Relaxed structures: Sb2SeTe2

A uniaxial stress strained Sb2SeTe2 along [11-20]. Positive strain is tensile. The atoms and the rest of the lattice relaxed, so that the only stress is the imposed one.

Sb2SeTe2 (R3m), relaxed in r2SCAN+D3(BJ) (VASP):
{"group": "R3m", "cell": {"a": 4.194, "c": 30.143}, "sites": [["Sb", "3a", 0, 0, 0.4018], ["Sb", "3a", 0, 0, 0.6015], ["Se", "3a", 0, 0, 0.7835], ["Te", "3a", 0, 0, 0.0027], ["Te", "3a", 0, 0, 0.2106]]}

Sb2SeTe2 (R3m), relaxed in vdW-DF-cx (SIESTA):
{"group": "R3m", "cell": {"a": 4.256, "c": 29.578}, "sites": [["Sb", "3a", 0, 0, 0.4031], ["Sb", "3a", 0, 0, 0.5995], ["Se", "3a", 0, 0, 0.7875], ["Te", "3a", 0, 0, 0.0029], ["Te", "3a", 0, 0, 0.207]]}

Sb2SeTe2 (R3m), -1% uniaxial strain along [11-20], relaxed in r2SCAN+D3(BJ) (VASP):
{"group": "Cm", "cell": {"a": 7.285, "b": 4.152, "c": 10.389, "beta": 103.87}, "sites": [["Sb", "2a", 0.1014, 0.5, 0.8047], ["Sb", "2a", 0.4, 0, 0.205], ["Se", "2a", 0.2843, 0.5, 0.3504], ["Te", "2a", 0.0031, 0, 0.0079], ["Te", "2a", 0.2112, 0, 0.632]]}

Sb2SeTe2 (R3m), -1% uniaxial strain along [11-20], relaxed in PBE+D3(BJ) (VASP):
{"group": "Cm", "cell": {"a": 7.279, "b": 4.148, "c": 10.066, "beta": 104.31}, "sites": [["Sb", "2a", 0.0973, 0.5, 0.7896], ["Sb", "2a", 0.4007, 0, 0.2017], ["Se", "2a", 0.2116, 0, 0.6361], ["Te", "2a", 0.2937, 0.5, 0.3813], ["Te", "2a", 0.4969, 0.5, 0.9913]]}

Sb2SeTe2 (R3m), -1% uniaxial strain along [11-20], relaxed in vdW-DF-cx (SIESTA):
{"group": "Cm", "cell": {"a": 7.392, "b": 4.214, "c": 10.217, "beta": 104.32}, "sites": [["Sb", "2a", 0.0976, 0.5, 0.7909], ["Sb", "2a", 0.4005, 0, 0.2014], ["Se", "2a", 0.2121, 0, 0.6376], ["Te", "2a", 0.2928, 0.5, 0.3788], ["Te", "2a", 0.497, 0.5, 0.9913]]}

Sb2SeTe2 (R3m), +1% uniaxial strain along [11-20], relaxed in r2SCAN+D3(BJ) (VASP):
{"group": "Cm", "cell": {"a": 7.243, "b": 4.236, "c": 10.281, "beta": 103.22}, "sites": [["Sb", "2a", 0.0967, 0.5, 0.7945], ["Sb", "2a", 0.3984, 0, 0.1957], ["Se", "2a", 0.2173, 0, 0.6493], ["Te", "2a", 0.2899, 0.5, 0.3685], ["Te", "2a", 0.4978, 0.5, 0.9919]]}

Sb2SeTe2 (R3m), +1% uniaxial strain along [11-20], relaxed in PBE+D3(BJ) (VASP):
{"group": "Cm", "cell": {"a": 7.237, "b": 4.232, "c": 9.958, "beta": 103.65}, "sites": [["Sb", "2a", 0.0994, 0.5, 0.7978], ["Sb", "2a", 0.4043, 0, 0.2108], ["Se", "2a", 0.2876, 0.5, 0.3643], ["Te", "2a", 0.0028, 0, 0.009], ["Te", "2a", 0.2059, 0, 0.6181]]}

Sb2SeTe2 (R3m), +1% uniaxial strain along [11-20], relaxed in vdW-DF-cx (SIESTA):
{"group": "Cm", "cell": {"a": 7.352, "b": 4.299, "c": 10.106, "beta": 103.67}, "sites": [["Sb", "2a", 0.0995, 0.5, 0.7983], ["Sb", "2a", 0.4038, 0, 0.2095], ["Se", "2a", 0.2871, 0.5, 0.3626], ["Te", "2a", 0.0026, 0, 0.0089], ["Te", "2a", 0.2069, 0, 0.6208]]}

Sb2SeTe2 (R3m), +2% uniaxial strain along [11-20], relaxed in r2SCAN+D3(BJ) (VASP):
{"group": "Cm", "cell": {"a": 7.222, "b": 4.278, "c": 10.224, "beta": 102.87}, "sites": [["Sb", "2a", 0.0953, 0.5, 0.7942], ["Sb", "2a", 0.3981, 0, 0.196], ["Se", "2a", 0.2182, 0, 0.6491], ["Te", "2a", 0.2902, 0.5, 0.3689], ["Te", "2a", 0.4982, 0.5, 0.9919]]}

Sb2SeTe2 (R3m), +2% uniaxial strain along [11-20], relaxed in PBE+D3(BJ) (VASP):
{"group": "Cm", "cell": {"a": 7.215, "b": 4.274, "c": 9.905, "beta": 103.31}, "sites": [["Sb", "2a", 0.095, 0.5, 0.789], ["Sb", "2a", 0.4006, 0, 0.2024], ["Se", "2a", 0.2127, 0, 0.6355], ["Te", "2a", 0.2943, 0.5, 0.3821], ["Te", "2a", 0.4974, 0.5, 0.9909]]}

Sb2SeTe2 (R3m), +2% uniaxial strain along [11-20], relaxed in vdW-DF-cx (SIESTA):
{"group": "Cm", "cell": {"a": 7.332, "b": 4.341, "c": 10.049, "beta": 103.31}, "sites": [["Sb", "2a", 0.0957, 0.5, 0.7904], ["Sb", "2a", 0.4003, 0, 0.2019], ["Se", "2a", 0.2135, 0, 0.6373], ["Te", "2a", 0.293, 0.5, 0.3793], ["Te", "2a", 0.4975, 0.5, 0.9911]]}

Sb2SeTe2 (R3m), +2% uniaxial strain along [11-20], other dimensions held, relaxed in r2SCAN+D3(BJ) (VASP):
{"group": "Cm", "cell": {"a": 7.264, "b": 4.278, "c": 10.336, "beta": 103.55}, "sites": [["Sb", "2a", 0.0999, 0.5, 0.8055], ["Sb", "2a", 0.4061, 0, 0.2045], ["Se", "2a", 0.2851, 0.5, 0.348], ["Te", "2a", 0.0021, 0, 0.0079], ["Te", "2a", 0.2068, 0, 0.6341]]}

Sb2SeTe2 (R3m), +2% uniaxial strain along [11-20], other dimensions held, relaxed in PBE+D3(BJ) (VASP):
{"group": "Cm", "cell": {"a": 7.257, "b": 4.274, "c": 10.013, "beta": 103.98}, "sites": [["Sb", "2a", 0.0981, 0.5, 0.7989], ["Sb", "2a", 0.4061, 0, 0.21], ["Se", "2a", 0.2897, 0.5, 0.3619], ["Te", "2a", 0.0027, 0, 0.0088], ["Te", "2a", 0.2034, 0, 0.6204]]}

Sb2SeTe2 (R3m), +2% uniaxial strain along [11-20], other dimensions held, relaxed in vdW-DF-cx (SIESTA):
{"group": "Cm", "cell": {"a": 7.372, "b": 4.341, "c": 10.161, "beta": 103.99}, "sites": [["Sb", "2a", 0.0983, 0.5, 0.7993], ["Sb", "2a", 0.4053, 0, 0.2088], ["Se", "2a", 0.2891, 0.5, 0.3602], ["Te", "2a", 0.0026, 0, 0.0087], ["Te", "2a", 0.2046, 0, 0.623]]}
